Relaxed structures: Ba2TiFeO6

One point defect at a time was put into Ba2TiFeO6: Ti vacancy; Fe vacancy. The perfect cell has 40 atoms. Its lattice was held, and the atoms relaxed.

Ba2TiFeO6 (Fm-3m), spin-polarized, relaxed in PBEsol (doubtful):
{"group": "Fm-3m", "cell": {"a": 7.797}, "sites": [["Ba", "8c", 0.25, 0.25, 0.25], ["Fe", "4a", 0, 0, 0], ["O", "24e", 0, 0, 0.2454], ["Ti", "4b", 0, 0, 0.5]]}

A neutral Ti vacancy in Ba2TiFeO6 (Fm-3m), 40-atom cell, spin-polarized, relaxed in r2SCAN:
{"group": "Pm-3m", "cell": {"a": 7.941}, "sites": [["Ba", "8g", 0.2589, 0.2589, 0.2589], ["Fe", "1a", 0, 0, 0], ["Fe", "3c", 0, 0.5, 0.5], ["O", "6e", 0, 0, 0.2422], ["O", "6f", 0.2196, 0.5, 0.5], ["O", "12h", 0, 0.2503, 0.5], ["Ti", "3d", 0, 0, 0.5]]}

A neutral Ti vacancy in Ba2TiFeO6 (Fm-3m), 40-atom cell, spin-polarized, relaxed in PBEsol (doubtful: the cells may be in different spin or electronic states, so their differences needn't come from the stated change):
{"group": "Pm-3m", "cell": {"a": 7.797}, "sites": [["Ba", "8g", 0.2587, 0.2587, 0.2587], ["Fe", "1a", 0, 0, 0], ["Fe", "3c", 0, 0.5, 0.5], ["O", "6e", 0, 0, 0.2427], ["O", "6f", 0.2239, 0.5, 0.5], ["O", "12h", 0, 0.252, 0.5], ["Ti", "3d", 0, 0, 0.5]]}

A neutral Ti vacancy in Ba2TiFeO6 (Fm-3m), 40-atom cell, spin-polarized, relaxed in r2SCAN+rVV10:
{"group": "Pm-3m", "cell": {"a": 7.915}, "sites": [["Ba", "8g", 0.259, 0.259, 0.259], ["Fe", "1a", 0, 0, 0], ["Fe", "3c", 0, 0.5, 0.5], ["O", "6e", 0, 0, 0.242], ["O", "6f", 0.2204, 0.5, 0.5], ["O", "12h", 0, 0.2506, 0.5], ["Ti", "3d", 0, 0, 0.5]]}

A neutral Fe vacancy in Ba2TiFeO6 (Fm-3m), 40-atom cell, spin-polarized, relaxed in r2SCAN:
{"group": "Pm-3m", "cell": {"a": 7.941}, "sites": [["Ba", "8g", 0.2436, 0.2436, 0.2436], ["Fe", "3c", 0, 0.5, 0.5], ["O", "6e", 0, 0, 0.2726], ["O", "6f", 0.2471, 0.5, 0.5], ["O", "12h", 0, 0.263, 0.5], ["Ti", "1b", 0.5, 0.5, 0.5], ["Ti", "3d", 0, 0, 0.5]]}

A neutral Fe vacancy in Ba2TiFeO6 (Fm-3m), 40-atom cell, spin-polarized, relaxed in PBEsol:
{"group": "Pm-3m", "cell": {"a": 7.797}, "sites": [["Ba", "8g", 0.2429, 0.2429, 0.2429], ["Fe", "3c", 0, 0.5, 0.5], ["O", "6e", 0, 0, 0.2675], ["O", "6f", 0.2449, 0.5, 0.5], ["O", "12h", 0, 0.2614, 0.5], ["Ti", "1b", 0.5, 0.5, 0.5], ["Ti", "3d", 0, 0, 0.5]]}

A neutral Fe vacancy in Ba2TiFeO6 (Fm-3m), 40-atom cell, spin-polarized, relaxed in r2SCAN+rVV10:
{"group": "Pm-3m", "cell": {"a": 7.915}, "sites": [["Ba", "8g", 0.2435, 0.2435, 0.2435], ["Fe", "3c", 0, 0.5, 0.5], ["O", "6e", 0, 0, 0.2716], ["O", "6f", 0.2468, 0.5, 0.5], ["O", "12h", 0, 0.2628, 0.5], ["Ti", "1b", 0.5, 0.5, 0.5], ["Ti", "3d", 0, 0, 0.5]]}
